Relaxed structures: Ba2GaNbO6

In Ba2GaNbO6, one O atom in 24 (next to 1 Ga and 1 Nb) was replaced by N, F or Cl. All runs used one cell of 40 atoms, in which the atoms and the lattice relaxed.

N substituting for O (next to 1 Ga and 1 Nb) in Ba2GaNbO6 (P4/mmm), 1 in 24, spin-polarized, relaxed in r2SCAN:
{"group": "I4mm", "cell": {"a": 8.071, "c": 16.372}, "sites": [["Ba", "8c", 0.2475, 0.2475, 0.8863], ["Ba", "8c", 0.2495, 0.2495, 0.1145], ["Ga", "2a", 0, 0, 0.0044], ["Ga", "2a", 0, 0, 0.498], ["Ga", "4b", 0, 0.5, 0.0007], ["N", "2a", 0, 0, 0.3724], ["Nb", "2a", 0, 0, 0.2525], ["Nb", "2a", 0, 0, 0.749], ["Nb", "4b", 0, 0.5, 0.2499], ["O", "2a", 0, 0, 0.1277], ["O", "2a", 0, 0, 0.6289], ["O", "2a", 0, 0, 0.8681], ["O", "4b", 0, 0.5, 0.13], ["O", "4b", 0, 0.5, 0.3693], ["O", "8d", 0, 0.2499, 0.9997], ["O", "8d", 0, 0.2499, 0.7493], ["O", "8d", 0, 0.2508, 0.2494], ["O", "8d", 0, 0.2529, 0.5005]]}

N substituting for O (next to 1 Ga and 1 Nb) in Ba2GaNbO6 (P4/mmm), 1 in 24, spin-polarized, relaxed in PBEsol:
{"group": "I4mm", "cell": {"a": 8.037, "c": 16.257}, "sites": [["Ba", "8c", 0.2482, 0.2482, 0.8858], ["Ba", "8c", 0.2486, 0.2486, 0.115], ["Ga", "2a", 0, 0, 0.0035], ["Ga", "2a", 0, 0, 0.4974], ["Ga", "4b", 0, 0.5, 0.0003], ["N", "2a", 0, 0, 0.3725], ["Nb", "2a", 0, 0, 0.2545], ["Nb", "2a", 0, 0, 0.7491], ["Nb", "4b", 0, 0.5, 0.2498], ["O", "2a", 0, 0, 0.127], ["O", "2a", 0, 0, 0.6289], ["O", "2a", 0, 0, 0.8694], ["O", "4b", 0, 0.5, 0.1294], ["O", "4b", 0, 0.5, 0.3701], ["O", "8d", 0, 0.2498, 0.7496], ["O", "8d", 0, 0.2504, 0.9992], ["O", "8d", 0, 0.2515, 0.2491], ["O", "8d", 0, 0.2529, 0.501]]}

F substituting for O (next to 1 Ga and 1 Nb) in Ba2GaNbO6 (P4/mmm), 1 in 24, spin-polarized, relaxed in r2SCAN:
{"group": "I4mm", "cell": {"a": 8.062, "c": 16.404}, "sites": [["Ba", "8c", 0.2486, 0.2486, 0.6143], ["Ba", "8c", 0.2499, 0.2499, 0.385], ["F", "2a", 0, 0, 0.3717], ["Ga", "2a", 0, 0, 0.5102], ["Ga", "2a", 0, 0, 0.9953], ["Ga", "4b", 0, 0.5, 0.4995], ["Nb", "2a", 0, 0, 0.2387], ["Nb", "2a", 0, 0, 0.7516], ["Nb", "4b", 0, 0.5, 0.2504], ["O", "2a", 0, 0, 0.126], ["O", "2a", 0, 0, 0.6304], ["O", "2a", 0, 0, 0.8716], ["O", "4b", 0, 0.5, 0.1304], ["O", "4b", 0, 0.5, 0.3706], ["O", "8d", 0, 0.2463, 0.2511], ["O", "8d", 0, 0.2471, 0.4996], ["O", "8d", 0, 0.2498, 0.7506], ["O", "8d", 0, 0.2505, 0]]}

F substituting for O (next to 1 Ga and 1 Nb) in Ba2GaNbO6 (P4/mmm), 1 in 24, spin-polarized, relaxed in PBEsol:
{"group": "I4mm", "cell": {"a": 8.028, "c": 16.291}, "sites": [["Ba", "8c", 0.2484, 0.2484, 0.6142], ["Ba", "8c", 0.2496, 0.2496, 0.8852], ["F", "2a", 0, 0, 0.3716], ["Ga", "2a", 0, 0, 0.5096], ["Ga", "2a", 0, 0, 0.996], ["Ga", "4b", 0, 0.5, 0.4998], ["Nb", "2a", 0, 0, 0.239], ["Nb", "2a", 0, 0, 0.7516], ["Nb", "4b", 0, 0.5, 0.2505], ["O", "2a", 0, 0, 0.1254], ["O", "2a", 0, 0, 0.6303], ["O", "2a", 0, 0, 0.8719], ["O", "4b", 0, 0.5, 0.1299], ["O", "4b", 0, 0.5, 0.371], ["O", "8d", 0, 0.2465, 0.2512], ["O", "8d", 0, 0.2471, 0.4993], ["O", "8d", 0, 0.2499, 0.7506], ["O", "8d", 0, 0.2505, 0.0002]]}
